Relaxed structures: Ti2Nb2C3

Films of Ti2Nb2C3 with (001) faces were cut to different thicknesses. Each has the bulk's composition, and bare surfaces. Indices refer to the conventional cell of the ordered crystal (C2/m). The in-plane lattice was held at the bulk's, and all atoms relaxed.

The (001) surface of Ti2Nb2C3 (C2/m), 5.3 Å film, relaxed in r2SCAN:
7
Lattice="3.1167 0 0 -1.5584 5.094 0 0 0 16.8676" pbc="T T F"
Nb 0 1.845 6.624
C 1.558 3.172 7.061
Ti 0 4.572 7.78
C 0 0.879 8.434
Ti 1.558 2.281 9.087
C 0 3.68 9.807
Nb 1.558 5.008 10.243

The (001) surface of Ti2Nb2C3 (C2/m), 5.3 Å film, relaxed in PBEsol:
7
Lattice="3.0934 0 0 -1.5467 5.053 0 0 0 16.8676" pbc="T T F"
Nb 0 1.836 6.629
C 1.547 3.16 7.063
Ti 0 4.534 7.794
C 0 0.872 8.434
Ti 1.547 2.264 9.073
C 0 3.638 9.805
Nb 1.547 4.961 10.238

The (001) surface of Ti2Nb2C3 (C2/m), 10.5 Å film, relaxed in r2SCAN:
14
Lattice="3.1167 0 0 -1.5584 5.094 0 0 0 22.1398" pbc="T T F"
Nb 0 1.829 6.608
C 1.558 3.152 7.045
Ti 0 4.525 7.829
C 0 0.839 8.385
Ti 1.558 2.225 9.08
C 0 3.614 9.721
Nb 1.558 4.941 10.348
Nb 0 2.791 11.791
C 1.558 4.118 12.418
Ti 1.558 0.413 13.06
C 0 1.799 13.755
Ti 1.558 3.207 14.311
C 0 4.58 15.095
Nb 0 0.809 15.532

The (001) surface of Ti2Nb2C3 (C2/m), 10.5 Å film, relaxed in PBEsol:
14
Lattice="3.0934 0 0 -1.5467 5.053 0 0 0 22.1398" pbc="T T F"
Nb 0 1.829 6.633
C 1.547 3.149 7.067
Ti 0 4.504 7.855
C 0 0.843 8.411
Ti 1.547 2.217 9.084
C 0 3.587 9.732
Nb 1.547 4.909 10.358
Nb 0 2.761 11.782
C 1.547 4.083 12.407
Ti 1.547 0.399 13.056
C 0 1.773 13.729
Ti 1.547 3.166 14.285
C 0 4.52 15.073
Nb 0 0.788 15.506

The (001) surface of Ti2Nb2C3 (C2/m), 15.8 Å film, relaxed in r2SCAN:
21
Lattice="3.1167 0 0 -1.5584 5.094 0 0 0 27.412" pbc="T T F"
Nb 0 1.827 6.589
C 1.558 3.149 7.024
Ti 0 4.525 7.808
C 0 0.836 8.367
Ti 1.558 2.223 9.057
C 0 3.614 9.702
Nb 1.558 4.931 10.333
Nb 0 2.763 11.764
C 1.558 4.084 12.398
Ti 1.558 0.37 13.12
C 0 1.759 13.706
Ti 1.558 3.147 14.292
C 0 4.527 15.014
Nb 0 0.754 15.648
Nb 0 3.68 17.079
C 1.558 4.997 17.71
Ti 1.558 1.294 18.355
C 0 2.681 19.045
Ti 1.558 4.086 19.604
C 1.558 0.368 20.388
Nb 0 1.69 20.823

The (001) surface of Ti2Nb2C3 (C2/m), 15.8 Å film, relaxed in PBEsol:
21
Lattice="3.0934 0 0 -1.5467 5.053 0 0 0 27.412" pbc="T T F"
Nb 0 1.832 6.634
C 1.547 3.152 7.064
Ti 0 4.509 7.854
C 0 0.845 8.413
Ti 1.547 2.221 9.082
C 0 3.592 9.733
Nb 1.547 4.906 10.361
Nb 0 2.745 11.774
C 1.547 4.061 12.407
Ti 1.547 0.369 13.124
C 0 1.744 13.706
Ti 1.547 3.119 14.288
C 0 4.481 15.005
Nb 0 0.744 15.638
Nb 0 3.636 17.051
C 1.547 4.949 17.679
Ti 1.547 1.268 18.33
C 0 2.643 18.999
Ti 1.547 4.033 19.558
C 1.547 0.337 20.348
Nb 0 1.657 20.778
